Relaxed structures: HfMoAs2

Films of HfMoAs2 with (010) faces were cut to different thicknesses. Each has the bulk's composition, and bare surfaces. Indices refer to the conventional cell of the ordered crystal (Imm2). On the tetragonal axes of the simpler crystal in which Mo and Hf aren't told apart, (010) is of the type {100}. The in-plane lattice was held at the bulk's, and all atoms relaxed.

The (010) surface of HfMoAs2 (Imm2), 3.5 Å film, relaxed in PBEsol:
8
Lattice="3.3422 0 0 0 11.7377 0 0 0 14.7669" pbc="T T F"
As 1.671 4.795 4.778
Mo 0 5.739 6.451
Hf 1.671 3.534 7.088
As 1.671 7.467 7.121
As 0 1.598 7.646
Hf 0 9.403 7.679
Mo 1.671 11.608 8.316
As 0 10.664 9.989

The (010) surface of HfMoAs2 (Imm2), 5.3 Å film, relaxed in PBEsol:
12
Lattice="3.3422 0 0 0 11.7377 0 0 0 16.5338" pbc="T T F"
As 0 1.714 6.411
Hf 0 9.133 6.406
As 1.671 4.959 6.554
Mo 1.671 11.57 6.609
Hf 1.671 2.877 8.267
Mo 0 5.9 8.267
As 1.671 7.874 8.267
As 0 10.81 8.267
Mo 1.671 11.57 9.925
As 1.671 4.959 9.98
As 0 1.714 10.123
Hf 0 9.133 10.128

The (010) surface of HfMoAs2 (Imm2), 7.1 Å film, relaxed in PBEsol:
16
Lattice="3.3422 0 0 0 11.7377 0 0 0 18.3006" pbc="T T F"
As 0 1.754 6.251
Mo 1.671 0.001 6.731
As 1.671 5.783 6.66
Hf 0 8.089 6.8
Hf 1.671 3.326 7.767
As 0 10.422 8.111
Mo 0 5.886 8.738
As 1.671 7.811 8.852
As 0 1.942 9.448
Mo 1.671 0.018 9.563
As 1.671 4.553 10.19
Hf 0 9.195 10.533
Hf 1.671 2.22 11.501
Mo 0 5.869 11.57
As 0 11.652 11.64
As 1.671 7.622 12.05
